Relaxed structures: GaBNSb

Biaxial strain was applied to GaBNSb in the (0001) plane. Positive strain is tensile. Indices refer to the conventional cell of the ordered crystal (P3m1). The atoms and the rest of the lattice relaxed, so that the only stress is the imposed one.

GaBNSb (P3m1), relaxed in r2SCAN (our DFT code):
{"group": "P3m1", "cell": {"a": 3.455, "c": 5.832}, "sites": [["B", "1a", 0, 0, 0.0705], ["Ga", "1b", "1/3", "2/3", 0.4422], ["N", "1a", 0, 0, 0.3387], ["Sb", "1b", "1/3", "2/3", 0.8986]]}

GaBNSb (P3m1), relaxed in LDA (GPAW):
{"group": "P3m1", "cell": {"a": 3.418, "c": 5.773}, "sites": [["B", "1a", 0, 0, 0.07], ["Ga", "1b", "1/3", "2/3", 0.4443], ["N", "1a", 0, 0, 0.3372], ["Sb", "1b", "1/3", "2/3", 0.8985]]}

GaBNSb (P3m1), +1.2% biaxial strain in the (0001) plane, relaxed in r2SCAN (our DFT code):
{"group": "P3m1", "cell": {"a": 3.497, "c": 5.816}, "sites": [["B", "1a", 0, 0, 0.0702], ["Ga", "1b", "1/3", "2/3", 0.4419], ["N", "1a", 0, 0, 0.3387], ["Sb", "1b", "1/3", "2/3", 0.8993]]}

GaBNSb (P3m1), +1.2% biaxial strain in the (0001) plane, relaxed in PBEsol (our DFT code):
{"group": "P3m1", "cell": {"a": 3.483, "c": 5.806}, "sites": [["B", "1a", 0, 0, 0.071], ["Ga", "1b", "1/3", "2/3", 0.4415], ["N", "1a", 0, 0, 0.3386], ["Sb", "1b", "1/3", "2/3", 0.8988]]}

GaBNSb (P3m1), +1.2% biaxial strain in the (0001) plane, relaxed in LDA (GPAW):
{"group": "P3m1", "cell": {"a": 3.459, "c": 5.754}, "sites": [["B", "1a", 0, 0, 0.0696], ["Ga", "1b", "1/3", "2/3", 0.4436], ["N", "1a", 0, 0, 0.3376], ["Sb", "1b", "1/3", "2/3", 0.8992]]}

GaBNSb (P3m1), +2.4% biaxial strain in the (0001) plane, relaxed in r2SCAN (our DFT code):
{"group": "P3m1", "cell": {"a": 3.539, "c": 5.801}, "sites": [["B", "1a", 0, 0, 0.07], ["Ga", "1b", "1/3", "2/3", 0.4416], ["N", "1a", 0, 0, 0.3386], ["Sb", "1b", "1/3", "2/3", 0.8999]]}

GaBNSb (P3m1), +2.4% biaxial strain in the (0001) plane, relaxed in PBEsol (our DFT code):
{"group": "P3m1", "cell": {"a": 3.524, "c": 5.79}, "sites": [["B", "1a", 0, 0, 0.0707], ["Ga", "1b", "1/3", "2/3", 0.4412], ["N", "1a", 0, 0, 0.3386], ["Sb", "1b", "1/3", "2/3", 0.8995]]}

GaBNSb (P3m1), +2.4% biaxial strain in the (0001) plane, relaxed in LDA (GPAW):
{"group": "P3m1", "cell": {"a": 3.5, "c": 5.737}, "sites": [["B", "1a", 0, 0, 0.0694], ["Ga", "1b", "1/3", "2/3", 0.443], ["N", "1a", 0, 0, 0.3378], ["Sb", "1b", "1/3", "2/3", 0.8999]]}

GaBNSb (P3m1), +3.6% biaxial strain in the (0001) plane, relaxed in r2SCAN (our DFT code):
{"group": "P3m1", "cell": {"a": 3.58, "c": 5.787}, "sites": [["B", "1a", 0, 0, 0.0699], ["Ga", "1b", "1/3", "2/3", 0.4413], ["N", "1a", 0, 0, 0.3384], ["Sb", "1b", "1/3", "2/3", 0.9004]]}

GaBNSb (P3m1), +3.6% biaxial strain in the (0001) plane, relaxed in PBEsol (our DFT code):
{"group": "P3m1", "cell": {"a": 3.566, "c": 5.774}, "sites": [["B", "1a", 0, 0, 0.0705], ["Ga", "1b", "1/3", "2/3", 0.4408], ["N", "1a", 0, 0, 0.3385], ["Sb", "1b", "1/3", "2/3", 0.9002]]}

GaBNSb (P3m1), +3.6% biaxial strain in the (0001) plane, relaxed in LDA (GPAW):
{"group": "P3m1", "cell": {"a": 3.541, "c": 5.72}, "sites": [["B", "1a", 0, 0, 0.0692], ["Ga", "1b", "1/3", "2/3", 0.4424], ["N", "1a", 0, 0, 0.3379], ["Sb", "1b", "1/3", "2/3", 0.9005]]}

GaBNSb (P3m1), +3.6% biaxial strain in the (0001) plane, other dimensions held, relaxed in r2SCAN (our DFT code):
{"group": "P3m1", "cell": {"a": 3.58, "c": 5.834}, "sites": [["B", "1a", 0, 0, 0.0704], ["Ga", "1b", "1/3", "2/3", 0.4414], ["N", "1a", 0, 0, 0.3373], ["Sb", "1b", "1/3", "2/3", 0.9009]]}

GaBNSb (P3m1), +3.6% biaxial strain in the (0001) plane, other dimensions held, relaxed in PBEsol (our DFT code):
{"group": "P3m1", "cell": {"a": 3.566, "c": 5.823}, "sites": [["B", "1a", 0, 0, 0.071], ["Ga", "1b", "1/3", "2/3", 0.4409], ["N", "1a", 0, 0, 0.3373], ["Sb", "1b", "1/3", "2/3", 0.9008]]}

GaBNSb (P3m1), +3.6% biaxial strain in the (0001) plane, other dimensions held, relaxed in LDA (GPAW):
{"group": "P3m1", "cell": {"a": 3.541, "c": 5.773}, "sites": [["B", "1a", 0, 0, 0.07], ["Ga", "1b", "1/3", "2/3", 0.4424], ["N", "1a", 0, 0, 0.3366], ["Sb", "1b", "1/3", "2/3", 0.901]]}
